Relaxed structures: BaIrO2

Biaxial strain was applied to BaIrO2 in the (010) plane. Positive strain is tensile. Indices refer to the conventional cell of the ordered crystal (Cmcm). The atoms and the rest of the lattice relaxed, so that the only stress is the imposed one.

BaIrO2 (Cmcm), unstable to distortion according to a learned potential, relaxed in r2SCAN (our DFT code):
{"group": "Cmcm", "cell": {"a": 5.687, "b": 9.409, "c": 5.156}, "sites": [["Ba", "4c", 0, 0.3471, 0.75], ["Ir", "4a", 0, 0, 0], ["O", "8g", 0.2297, 0.092, 0.75]]}

BaIrO2 (Cmcm), unstable to distortion according to a learned potential, relaxed in PBEsol (VASP):
{"group": "Cmcm", "cell": {"a": 5.587, "b": 9.329, "c": 5.172}, "sites": [["Ba", "4c", 0, 0.3477, 0.75], ["Ir", "4a", 0, 0, 0], ["O", "8g", 0.2312, 0.0933, 0.75]]}

BaIrO2 (Cmcm), unstable to distortion according to a learned potential, relaxed in r2SCAN+SOC (our DFT code):
{"group": "Cmcm", "cell": {"a": 5.703, "b": 9.412, "c": 5.15}, "sites": [["Ba", "4c", 0, 0.3469, 0.75], ["Ir", "4a", 0, 0, 0], ["O", "8g", 0.2302, 0.0919, 0.75]]}

BaIrO2 (Cmcm), unstable to distortion according to a learned potential, relaxed in HSE12s (our DFT code):
{"group": "Cmcm", "cell": {"a": 5.745, "b": 9.287, "c": 5.097}, "sites": [["Ba", "4c", 0, 0.3467, 0.75], ["Ir", "4a", 0, 0, 0], ["O", "8g", 0.2292, 0.0903, 0.75]]}

BaIrO2 (Cmcm), unstable to distortion according to a learned potential, relaxed in HSE06 (our DFT code):
{"group": "Cmcm", "cell": {"a": 5.745, "b": 9.324, "c": 5.127}, "sites": [["Ba", "4c", 0, 0.3465, 0.75], ["Ir", "4a", 0, 0, 0], ["O", "8g", 0.2295, 0.0903, 0.75]]}

BaIrO2 (Cmcm), -1% biaxial strain in the (010) plane, relaxed in r2SCAN (our DFT code):
{"group": "Cmcm", "cell": {"a": 5.629, "b": 9.476, "c": 5.104}, "sites": [["Ba", "4c", 0, 0.3469, 0.75], ["Ir", "4a", 0, 0, 0], ["O", "8g", 0.2319, 0.0929, 0.75]]}

BaIrO2 (Cmcm), -1% biaxial strain in the (010) plane, relaxed in PBEsol (VASP):
{"group": "Cmcm", "cell": {"a": 5.532, "b": 9.393, "c": 5.118}, "sites": [["Ba", "4c", 0, 0.3475, 0.75], ["Ir", "4a", 0, 0, 0], ["O", "8g", 0.2335, 0.0942, 0.75]]}

BaIrO2 (Cmcm), -1% biaxial strain in the (010) plane, relaxed in r2SCAN+SOC (our DFT code):
{"group": "Cmcm", "cell": {"a": 5.646, "b": 9.477, "c": 5.098}, "sites": [["Ba", "4c", 0, 0.3468, 0.75], ["Ir", "4a", 0, 0, 0], ["O", "8g", 0.2324, 0.0929, 0.75]]}

BaIrO2 (Cmcm), -1% biaxial strain in the (010) plane, relaxed in HSE12s (our DFT code):
{"group": "Cmcm", "cell": {"a": 5.686, "b": 9.354, "c": 5.048}, "sites": [["Ba", "4c", 0, 0.3467, 0.75], ["Ir", "4a", 0, 0, 0], ["O", "8g", 0.2312, 0.0913, 0.75]]}

BaIrO2 (Cmcm), -1% biaxial strain in the (010) plane, relaxed in HSE06 (our DFT code):
{"group": "Cmcm", "cell": {"a": 5.687, "b": 9.391, "c": 5.077}, "sites": [["Ba", "4c", 0, 0.3465, 0.75], ["Ir", "4a", 0, 0, 0], ["O", "8g", 0.2316, 0.0913, 0.75]]}

BaIrO2 (Cmcm), +1% biaxial strain in the (010) plane, relaxed in r2SCAN (our DFT code):
{"group": "Cmcm", "cell": {"a": 5.743, "b": 9.347, "c": 5.207}, "sites": [["Ba", "4c", 0, 0.3472, 0.75], ["Ir", "4a", 0, 0, 0], ["O", "8g", 0.2276, 0.0911, 0.75]]}

BaIrO2 (Cmcm), +1% biaxial strain in the (010) plane, relaxed in PBEsol (VASP):
{"group": "Cmcm", "cell": {"a": 5.644, "b": 9.266, "c": 5.222}, "sites": [["Ba", "4c", 0, 0.3478, 0.75], ["Ir", "4a", 0, 0, 0], ["O", "8g", 0.2289, 0.0924, 0.75]]}

BaIrO2 (Cmcm), +1% biaxial strain in the (010) plane, relaxed in r2SCAN+SOC (our DFT code):
{"group": "Cmcm", "cell": {"a": 5.76, "b": 9.348, "c": 5.202}, "sites": [["Ba", "4c", 0, 0.3471, 0.75], ["Ir", "4a", 0, 0, 0], ["O", "8g", 0.228, 0.091, 0.75]]}

BaIrO2 (Cmcm), +1% biaxial strain in the (010) plane, relaxed in HSE12s (our DFT code):
{"group": "Cmcm", "cell": {"a": 5.801, "b": 9.225, "c": 5.15}, "sites": [["Ba", "4c", 0, 0.3468, 0.75], ["Ir", "4a", 0, 0, 0], ["O", "8g", 0.2271, 0.0892, 0.75]]}

BaIrO2 (Cmcm), +1% biaxial strain in the (010) plane, relaxed in HSE06 (our DFT code):
{"group": "Cmcm", "cell": {"a": 5.801, "b": 9.262, "c": 5.179}, "sites": [["Ba", "4c", 0, 0.3465, 0.75], ["Ir", "4a", 0, 0, 0], ["O", "8g", 0.2275, 0.0892, 0.75]]}

BaIrO2 (Cmcm), +2% biaxial strain in the (010) plane, relaxed in r2SCAN (our DFT code):
{"group": "Cmcm", "cell": {"a": 5.8, "b": 9.285, "c": 5.258}, "sites": [["Ba", "4c", 0, 0.3474, 0.75], ["Ir", "4a", 0, 0, 0], ["O", "8g", 0.2254, 0.0902, 0.75]]}

BaIrO2 (Cmcm), +2% biaxial strain in the (010) plane, relaxed in PBEsol (VASP):
{"group": "Cmcm", "cell": {"a": 5.7, "b": 9.205, "c": 5.273}, "sites": [["Ba", "4c", 0, 0.3479, 0.75], ["Ir", "4a", 0, 0, 0], ["O", "8g", 0.2265, 0.0915, 0.75]]}

BaIrO2 (Cmcm), +2% biaxial strain in the (010) plane, relaxed in r2SCAN+SOC (our DFT code):
{"group": "Cmcm", "cell": {"a": 5.817, "b": 9.286, "c": 5.253}, "sites": [["Ba", "4c", 0, 0.3472, 0.75], ["Ir", "4a", 0, 0, 0], ["O", "8g", 0.2258, 0.09, 0.75]]}

BaIrO2 (Cmcm), +2% biaxial strain in the (010) plane, relaxed in HSE12s (our DFT code):
{"group": "Cmcm", "cell": {"a": 5.858, "b": 9.162, "c": 5.201}, "sites": [["Ba", "4c", 0, 0.3467, 0.75], ["Ir", "4a", 0, 0, 0], ["O", "8g", 0.225, 0.0882, 0.75]]}

BaIrO2 (Cmcm), +2% biaxial strain in the (010) plane, relaxed in HSE06 (our DFT code):
{"group": "Cmcm", "cell": {"a": 5.859, "b": 9.199, "c": 5.23}, "sites": [["Ba", "4c", 0, 0.3464, 0.75], ["Ir", "4a", 0, 0, 0], ["O", "8g", 0.2254, 0.0881, 0.75]]}

BaIrO2 (Cmcm), +2% biaxial strain in the (010) plane, other dimensions held, relaxed in r2SCAN (our DFT code):
{"group": "Cmcm", "cell": {"a": 5.8, "b": 9.409, "c": 5.258}, "sites": [["Ba", "4c", 0, 0.3469, 0.75], ["Ir", "4a", 0, 0, 0], ["O", "8g", 0.2251, 0.0896, 0.75]]}

BaIrO2 (Cmcm), +2% biaxial strain in the (010) plane, other dimensions held, relaxed in PBEsol (VASP):
{"group": "Cmcm", "cell": {"a": 5.7, "b": 9.329, "c": 5.273}, "sites": [["Ba", "4c", 0, 0.3475, 0.75], ["Ir", "4a", 0, 0, 0], ["O", "8g", 0.2262, 0.0909, 0.75]]}

BaIrO2 (Cmcm), +2% biaxial strain in the (010) plane, other dimensions held, relaxed in r2SCAN+SOC (our DFT code):
{"group": "Cmcm", "cell": {"a": 5.817, "b": 9.412, "c": 5.253}, "sites": [["Ba", "4c", 0, 0.3467, 0.75], ["Ir", "4a", 0, 0, 0], ["O", "8g", 0.2256, 0.0894, 0.75]]}

BaIrO2 (Cmcm), +2% biaxial strain in the (010) plane, other dimensions held, relaxed in HSE12s (our DFT code):
{"group": "Cmcm", "cell": {"a": 5.858, "b": 9.289, "c": 5.201}, "sites": [["Ba", "4c", 0, 0.3463, 0.75], ["Ir", "4a", 0, 0, 0], ["O", "8g", 0.2247, 0.0876, 0.75]]}

BaIrO2 (Cmcm), +2% biaxial strain in the (010) plane, other dimensions held, relaxed in HSE06 (our DFT code):
{"group": "Cmcm", "cell": {"a": 5.859, "b": 9.325, "c": 5.23}, "sites": [["Ba", "4c", 0, 0.346, 0.75], ["Ir", "4a", 0, 0, 0], ["O", "8g", 0.2251, 0.0876, 0.75]]}
